Relaxed structures: Ti2TaNbRu4

Biaxial strain was applied to Ti2TaNbRu4 in the (001) plane. Positive strain is tensile. The atoms and the rest of the lattice relaxed, so that the only stress is the imposed one.

Ti2TaNbRu4 (P4/mmm), -1% biaxial strain in the (001) plane, relaxed in PBEsol:
{"group": "P4/mmm", "cell": {"a": 4.332, "c": 6.29}, "sites": [["Nb", "1a", 0, 0, 0], ["Ru", "4i", 0, 0.5, 0.2523], ["Ta", "1d", 0.5, 0.5, 0.5], ["Ti", "1b", 0, 0, 0.5], ["Ti", "1c", 0.5, 0.5, 0]]}

Ti2TaNbRu4 (P4/mmm), +1% biaxial strain in the (001) plane, relaxed in PBEsol:
{"group": "P4/mmm", "cell": {"a": 4.419, "c": 6.126}, "sites": [["Nb", "1a", 0, 0, 0], ["Ru", "4i", 0, 0.5, 0.2512], ["Ta", "1d", 0.5, 0.5, 0.5], ["Ti", "1b", 0, 0, 0.5], ["Ti", "1c", 0.5, 0.5, 0]]}

Ti2TaNbRu4 (P4/mmm), +2% biaxial strain in the (001) plane, relaxed in PBEsol:
{"group": "P4/mmm", "cell": {"a": 4.463, "c": 6.069}, "sites": [["Nb", "1a", 0, 0, 0], ["Ru", "4i", 0, 0.5, 0.2509], ["Ta", "1d", 0.5, 0.5, 0.5], ["Ti", "1b", 0, 0, 0.5], ["Ti", "1c", 0.5, 0.5, 0]]}

Ti2TaNbRu4 (P4/mmm), +2% biaxial strain in the (001) plane, other dimensions held, relaxed in PBEsol:
{"group": "P4/mmm", "cell": {"a": 4.463, "c": 6.197}, "sites": [["Nb", "1a", 0, 0, 0], ["Ru", "4i", 0, 0.5, 0.2515], ["Ta", "1d", 0.5, 0.5, 0.5], ["Ti", "1b", 0, 0, 0.5], ["Ti", "1c", 0.5, 0.5, 0]]}
